TiNbCo10 (C2/m)

TiNbCo10 was derived from TiCo5 (Cmmm) by replacing 50% of the Ti by Nb in an ordered pattern.

r2SCAN: meta-GGA DFT, gave the structure
PBEsol: plane-wave DFT, relaxed for itself
SevenNet-0: machine-learned potential, relaxed for itself

Computing times, on virtual CPUs of a shared AMD EPYC server
Method | k-points | One run
r2SCAN | 7×7×6 | 2.8 min on 2 CPUs
PBEsol | 7×7×6 | 2 min on 2 CPUs
r2SCAN+rVV10 | 7×7×6 | 1.7 min on 2 CPUs
SevenNet-0 | n/a | under 1 s on 1 CPU
PBEsol+DMFT (w2dynamics) | 8×8×6 | not given
One run is the wall time to compute the 12-atom cell from scratch, at fixed geometry with those k-points, plus any analysis of its bands, orbitals and charges, which differs between methods. DMFT's k-points and times are for primitive cells, which can have fewer atoms, and one run covers its bands and all the iterations of its loop.

r2SCAN tends to overstate a metal's moments. The density of states is a broadened average over interpolated bands, and can be 20% or more from the value at the Fermi level itself. The spins were started parallel, and another order may lie lower.

The crystal is monoclinic (C2/m). Its primitive cell in POSCAR format:
TiNbCo10
1.0
3.526 0.0005 3.5742
-3.526 -0.0005 3.5742
1.7623 -5.51 0
Nb Ti Co
1 1 10
Direct
0 0 0
0.5 0.5 0
0.5 0 0
0 0.5 0
0.1643 0.8357 0.3509
0.6609 0.3391 0.3479
0.3391 0.6609 0.6521
0.8357 0.1643 0.6491
0.3384 0.1637 0.6509
0.8363 0.6616 0.6509
0.6616 0.8363 0.3491
0.1637 0.3384 0.3491

At 0 K, r2SCAN finds no imaginary vibration at the zone centre.

Property | Method and value
Formation energy (eV/atom) | PBEsol gives −0.120, SevenNet-0 gives −0.126
Spin moment per atom (μB) | PBEsol gives 0.84
Volume per atom (Å³) | PBEsol gives 11.11, SevenNet-0 gives 11.50
Bulk modulus (GPa) | PBEsol gives 229, SevenNet-0 gives 179
Density of states within 0.4 eV of E_F (states/eV per atom) | PBEsol gives 1.12
Shear modulus (GPa) | PBEsol gives 107, SevenNet-0 gives 63

The hybrid HISS in a DFT program has no result, as its electronic state failed the program's own checks. The hybrid HSE06 in a DFT program has no result, as its electronic state failed the program's own checks. Dynamical mean-field theory (PBEsol+DMFT in w2dynamics; U = 7.3 eV and J = 0.88 eV on Co d; U = 3 eV and J = 0.48 eV on Nb d; U = 3.7 eV and J = 0.57 eV on Ti d) describes the paramagnet at 600 K. Such results depend on U and J. The paramagnet is a Fermi liquid. It has a mass enhancement of 1.9 and no large unscreened d moment.